Monoclinic BaTeH6 from first principles

BaTeH6 was built from BaSF6 (C2) by replacing S by Te, then replacing F by H.

How was it computed?
PBEsol: plane-wave DFT (GPAW), gave the structure
HSE06: hybrid DFT (VASP), at the PBEsol geometry
PET-MAD-S 1.6: machine-learned potential, relaxed for itself

Computing times, on virtual CPUs of a shared Intel Xeon server
Method | k-points | One run
PBEsol (GPAW) | 6×6×5 | 59 s on 2 CPUs
r2SCAN (VASP) | 6×6×5 | not given
HSE06 (VASP) | 3×3×3 | not given
RPA@r2SCAN (VASP) | n/a | not given
PET-MAD-S 1.6 | n/a | under 1 s on 1 CPU
One run is the wall time to compute the 8-atom cell from scratch, at fixed geometry with those k-points, plus any analysis of its bands, orbitals and charges, which differs between methods. The RPA's time for a cell covers about twenty starts of its program, on the primitive cell and several k-meshes, which count as one run.

The cell's proportions changed by 53% as it relaxed. Spin-orbit coupling is left out of the properties listed below, though the crystal holds Te.

Where are the atoms?
The crystal is monoclinic (C2). Its primitive cell in extended XYZ format, in Å:
8
Lattice="3.2457 -3.5214 0.5888 3.2457 3.5214 0.5888 -1.1149 0 4.4612" pbc="T T T"
H 2.699 -0.91 4.062
H 2.678 -0.91 1.577
H 3.425 1.307 4.786
H 1.951 1.307 0.852
H 0.79 0.004 2.616
H 4.586 0.004 3.023
Te 2.688 0.334 2.819
Ba 3.246 3.465 0.589

What is known of its stability?
At 0 K, PBEsol finds no imaginary vibration at the zone centre, though PET-MAD-S 1.6 finds it unstable, with imaginary vibration in a supercell of 64 atoms (down to 51i cm⁻¹). In PBEsol it is unstable against its elements. The RPA's numerical error is about 5 meV per atom in a crystal with a clear gap and 15 in one without, or at times three times that, so it doesn't resolve smaller differences. In RPA@r2SCAN (VASP), at the PBEsol geometry and so with some strain energy, this crystal's formation energy from the elements is 0.217 eV/atom.

What does the calculation predict?
Property | PBEsol | HSE06 | PET-MAD-S 1.6
Band gap (eV) | 1.10 | 1.98 | n/a
Formation energy (eV/atom) | 0.140 | n/a | 0.203
Volume per atom (Å³) | 13.33 | n/a | 14.00
Bulk modulus (GPa) | 23 | n/a | 19
Harmonic-mean electron mass (m_e) | 0.258 | n/a | n/a

In PBEsol the gap is indirect; the valence edge is mainly H s and Ba p.